Crystal record: Au2In3Sb (P-4m2)

This crystal was derived from Au2In3Sn (P-4m2; itself made from AuIn2 by substitution) by replacing Sn by Sb.

Structure relaxed by r2SCAN in our DFT code. Relaxed separately: the hybrid HSE06 (our DFT code).

Computing times, on virtual CPUs of a shared AMD EPYC server
Method | k-points | One run
r2SCAN (our DFT code) | 8×8×5 | 62 s on 1 CPU
r2SCAN-L (VASP) | 8×8×5 | not given
r2SCAN+SOC (our DFT code) | 8×8×5 | 2.4 min on 1 CPU
HSE06 (our DFT code) | 7×7×4 | 65 s on 4 CPUs
HISS (our DFT code) | 7×7×4 | 76 s on 4 CPUs
One run is the wall time to compute the 6-atom cell from scratch, at fixed geometry with those k-points, plus any analysis of its bands, orbitals and charges, which differs between methods.

The plasma energy is the unscreened one, from the bands' slopes on the Fermi surface, which was sampled on a fine grid of its own, and not on the k-mesh. It is not the plasmon's energy, which is shifted by transitions between bands. Among metals that have been measured, Drude fits to optical data mostly come within 10% of such values for simple and noble metals. They are up to about 40% lower for transition metals and their compounds, and lower still for strongly correlated ones. The mean over directions is a root mean square. Spin-orbit coupling can matter with Au: in tests on metals with 5d elements, it lowered the plasma energy by 5% typically and 17% at most. The resistivity is only the part that phonons cause in a perfect, ordered crystal, by the Boltzmann equation with harmonic phonons and no thermal expansion. In tests, half of 74 compounds measured 1.1 to 2 times r2SCAN's value, or 1.2 to 2.1 times PBEsol's, in part from their defects. A quarter measured more, carbides often several times as much, and a few about a third less than was computed. Spin-orbit coupling is left out, and can matter with Au: in tests with Ta, W, Re, Ir and Pt, leaving it out put the resistivity 4 to 36% low. The mean over directions is the inverse of the mean conductivity, and is near a polycrystal's value. HSE06 tends to make a metal's bands too wide and its moments too large, so a GGA is often nearer to measurement.

Property | r2SCAN | HSE06
Formation energy (eV/atom) | −0.209 | −0.195
Volume per atom (Å³) | 24.48 | 24.56
Resistivity from phonons at 300 K (mean over directions), in μΩ cm | 24.8 | n/a
Drude plasma energy (mean over directions), in eV | 5.68 | n/a

It has no band gap in r2SCAN. It has none in HSE06 or HISS either.

At 0 K, r2SCAN finds no imaginary vibration in a supercell of 108 atoms.

The crystal is tetragonal (P-4m2). Its primitive cell in extended XYZ format, in Å:
6
Lattice="4.6979 0 0 0 4.6979 0 0 0 6.6554" pbc="T T T"
In 0 0 3.328
In 0 0 0
In 2.349 2.349 0
Sb 2.349 2.349 3.328
Au 2.349 0 5.047
Au 0 2.349 1.609